BaTiO2S (Amm2)

The starting structure is that of BaTiO3 (Amm2), with 1/3 of the O replaced by S in one ordered arrangement.

Structure relaxed by PBE in the program GPAW. Also run on that structure: the hybrid PBE0 (VASP) and r2SCAN (VASP). Relaxed separately: the machine-learned potential SevenNet-l3i5.

Computing times, on virtual CPUs of a shared server
Method | k-points | One run
PBE (GPAW) | 6×6×6 | 79 s on 2 CPUs
r2SCAN (VASP) | 6×6×6 | not given
PBE0 (VASP) | 3×3×3 | not given
SevenNet-l3i5 | n/a | under 1 s on 1 CPU
One run is the wall time to compute the 5-atom cell from scratch, at fixed geometry with those k-points, plus any analysis of its bands, orbitals and charges, which differs between methods.

A machine-learned potential finds that this structure, once disturbed, distorts and gains at least 58 meV per atom. The PBE0 k-mesh misses a band edge, which was reached by a step of 0.34 eV along the PBE bands. The formation energy's elemental references include the S8 molecule. In PBE, the conduction edge lies off the points of symmetry and was only roughly located, which at times puts the electron mass 10% or more off.

Band gap (eV): PBE gives 2.09, PBE0 gives 3.99, r2SCAN gives 2.33
Formation energy (eV/atom): PBE gives −2.478, SevenNet-l3i5 gives −2.493
Volume per atom (Å³): PBE gives 18.34, SevenNet-l3i5 gives 17.76
Harmonic-mean electron mass (m_e): PBE gives 0.817, r2SCAN gives 0.823
Harmonic-mean hole mass (m_e): PBE gives 0.73, r2SCAN gives 0.73

In PBE the gap is indirect; the valence edge is mainly S p and O p; the conduction edge is mainly Ti d.

At 0 K, SevenNet-l3i5 finds it unstable, with imaginary vibration at the zone centre (down to 37i cm⁻¹).

The crystal is orthorhombic (Amm2). Its primitive cell in extended XYZ format, in Å:
5
Lattice="4.7254 0 0 0 3.0823 3.1475 0 -3.0823 3.1475" pbc="T T T"
O 2.363 1.378 4.626
O 2.363 -1.378 4.626
S 0 0 2.937
Ti 2.363 0 3.518
Ba 0 0 6.2